Relaxed structures: ZrSn2S4Se2

In ZrSn2S4Se2, every Zr atom was replaced by Ti or Mo. Each began in the structure of ZrSn2S4Se2, and the atoms and the lattice relaxed within its symmetry.

ZrSn2S4Se2 (C2/m), relaxed in r2SCAN+rVV10 (VASP):
{"group": "C2/m", "cell": {"a": 19.308, "b": 3.711, "c": 6.072, "beta": 91.39}, "sites": [["S", "4i", 0.1114, 0.5, 0.7666], ["S", "4i", 0.225, 0.5, 0.2408], ["Se", "4i", 0.0565, 0, 0.2701], ["Sn", "4i", 0.1677, 0, 0.0045], ["Zr", "2b", 0, 0.5, 0]]}

TiSn2S4Se2 (C2/m), relaxed in r2SCAN+rVV10 (VASP):
{"group": "C2/m", "cell": {"a": 19.006, "b": 3.635, "c": 6.018, "beta": 91.49}, "sites": [["S", "4i", 0.1061, 0.5, 0.7688], ["S", "4i", 0.2251, 0.5, 0.245], ["Se", "4i", 0.052, 0, 0.26], ["Sn", "4i", 0.1661, 0, 0.0045], ["Ti", "2b", 0, 0.5, 0]]}

TiSn2S4Se2 (C2/m), relaxed in rev-vdW-DF2 (VASP):
{"group": "C2/m", "cell": {"a": 19.218, "b": 3.648, "c": 5.839, "beta": 91.1}, "sites": [["S", "4i", 0.1047, 0.5, 0.7605], ["S", "4i", 0.2245, 0.5, 0.2557], ["Se", "4i", 0.0508, 0, 0.2685], ["Sn", "4i", 0.1663, 0, 0.0036], ["Ti", "2b", 0, 0.5, 0]]}

MoSn2S4Se2 (C2/m), unstable to distortion according to a learned potential, relaxed in r2SCAN+rVV10 (VASP):
{"group": "C2/m", "cell": {"a": 19.581, "b": 3.587, "c": 5.843, "beta": 90.06}, "sites": [["Mo", "2b", 0, 0.5, 0], ["S", "4i", 0.1016, 0.5, 0.7756], ["S", "4i", 0.2262, 0.5, 0.255], ["Se", "4i", 0.0528, 0, 0.266], ["Sn", "4i", 0.1684, 0, 0.0121]]}

MoSn2S4Se2 (C2/m), unstable to distortion according to a learned potential, relaxed in rev-vdW-DF2 (VASP):
{"group": "C2/m", "cell": {"a": 19.829, "b": 3.6, "c": 5.65, "beta": 90.61}, "sites": [["Mo", "2b", 0, 0.5, 0], ["S", "4i", 0.0997, 0.5, 0.2379], ["S", "4i", 0.2245, 0.5, 0.7337], ["Se", "4i", 0.0519, 0, 0.7267], ["Sn", "4i", 0.1687, 0, 0.993]]}

TiSn2S4Se2 (C2/m), held on the lattice of ZrSn2S4Se2, relaxed in r2SCAN+rVV10 (VASP):
{"group": "C2/m", "cell": {"a": 19.305, "b": 3.713, "c": 6.072, "beta": 91.4}, "sites": [["S", "4i", 0.1062, 0.5, 0.7755], ["S", "4i", 0.2251, 0.5, 0.2396], ["Se", "4i", 0.0517, 0, 0.2541], ["Sn", "4i", 0.1662, 0, 0.0054], ["Ti", "2b", 0, 0.5, 0]]}

TiSn2S4Se2 (C2/m), held on the lattice of ZrSn2S4Se2, relaxed in rev-vdW-DF2 (VASP):
{"group": "C2/m", "cell": {"a": 19.36, "b": 3.725, "c": 5.995, "beta": 91.66}, "sites": [["S", "4i", 0.1044, 0.5, 0.7711], ["S", "4i", 0.2257, 0.5, 0.2472], ["Se", "4i", 0.0509, 0, 0.2606], ["Sn", "4i", 0.1662, 0, 0.0069], ["Ti", "2b", 0, 0.5, 0]]}
